Relaxed structures: BaY2O4

In BaY2O4, every Y atom was replaced by La or Lu. Each began in the structure of BaY2O4, and the atoms and the lattice relaxed within its symmetry.

BaY2O4 (Fd-3m), relaxed in r2SCAN+D3(BJ)-ATM:
{"group": "Fd-3m", "origin": 2, "cell": {"a": 9.935}, "sites": [["Ba", "8a", 0.125, 0.125, 0.125], ["O", "32e", 0.0205, 0.0205, 0.7295], ["Y", "16d", 0, 0, 0.5]]}

BaY2O4 (Fd-3m), relaxed in r2SCAN50:
{"group": "Fd-3m", "origin": 2, "cell": {"a": 9.884}, "sites": [["Ba", "8a", 0.125, 0.125, 0.125], ["O", "32e", 0.0206, 0.0206, 0.7294], ["Y", "16d", 0, 0, 0.5]]}

BaLa2O4 (Fd-3m), relaxed in r2SCAN+D3(BJ)-ATM:
{"group": "Fd-3m", "origin": 2, "cell": {"a": 10.468}, "sites": [["Ba", "8a", 0.125, 0.125, 0.125], ["La", "16d", 0, 0, 0.5], ["O", "32e", 0.0177, 0.0177, 0.7323]]}

BaLa2O4 (Fd-3m), relaxed in r2SCAN50:
{"group": "Fd-3m", "origin": 2, "cell": {"a": 10.43}, "sites": [["Ba", "8a", 0.125, 0.125, 0.125], ["La", "16d", 0, 0, 0.5], ["O", "32e", 0.0178, 0.0178, 0.7322]]}

BaLu2O4 (Fd-3m), relaxed in r2SCAN:
{"group": "Fd-3m", "origin": 2, "cell": {"a": 9.788}, "sites": [["Ba", "8a", 0.125, 0.125, 0.125], ["Lu", "16d", 0, 0, 0.5], ["O", "32e", 0.0214, 0.0214, 0.7286]]}

BaLu2O4 (Fd-3m), relaxed in r2SCAN+D3(BJ)-ATM:
{"group": "Fd-3m", "origin": 2, "cell": {"a": 9.767}, "sites": [["Ba", "8a", 0.125, 0.125, 0.125], ["Lu", "16d", 0, 0, 0.5], ["O", "32e", 0.0213, 0.0213, 0.7287]]}

BaLu2O4 (Fd-3m), relaxed in r2SCAN50:
{"group": "Fd-3m", "origin": 2, "cell": {"a": 9.751}, "sites": [["Ba", "8a", 0.125, 0.125, 0.125], ["Lu", "16d", 0, 0, 0.5], ["O", "32e", 0.0212, 0.0212, 0.7288]]}

BaLu2O4 (Fd-3m), relaxed in HSE06:
{"group": "Fd-3m", "origin": 2, "cell": {"a": 9.803}, "sites": [["Ba", "8a", 0.125, 0.125, 0.125], ["Lu", "16d", 0, 0, 0.5], ["O", "32e", 0.021, 0.021, 0.729]]}

BaLu2O4 (Fd-3m), held on the lattice of BaY2O4, relaxed in r2SCAN:
{"group": "Fd-3m", "origin": 2, "cell": {"a": 9.956}, "sites": [["Ba", "8a", 0.125, 0.125, 0.125], ["Lu", "16d", 0, 0, 0.5], ["O", "32e", 0.022, 0.022, 0.728]]}

BaLu2O4 (Fd-3m), held on the lattice of BaY2O4, relaxed in PBEsol:
{"group": "Fd-3m", "origin": 2, "cell": {"a": 9.883}, "sites": [["Ba", "8a", 0.125, 0.125, 0.125], ["Lu", "16d", 0, 0, 0.5], ["O", "32e", 0.0216, 0.0216, 0.7284]]}

BaLu2O4 (Fd-3m), held on the lattice of BaY2O4, relaxed in r2SCAN+D3(BJ)-ATM:
{"group": "Fd-3m", "origin": 2, "cell": {"a": 9.935}, "sites": [["Ba", "8a", 0.125, 0.125, 0.125], ["Lu", "16d", 0, 0, 0.5], ["O", "32e", 0.0219, 0.0219, 0.7281]]}

BaLu2O4 (Fd-3m), held on the lattice of BaY2O4, relaxed in r2SCAN50:
{"group": "Fd-3m", "origin": 2, "cell": {"a": 9.884}, "sites": [["Ba", "8a", 0.125, 0.125, 0.125], ["Lu", "16d", 0, 0, 0.5], ["O", "32e", 0.0217, 0.0217, 0.7283]]}

BaLu2O4 (Fd-3m), held on the lattice of BaY2O4, relaxed in HSE06:
{"group": "Fd-3m", "origin": 2, "cell": {"a": 9.933}, "sites": [["Ba", "8a", 0.125, 0.125, 0.125], ["Lu", "16d", 0, 0, 0.5], ["O", "32e", 0.0214, 0.0214, 0.7286]]}
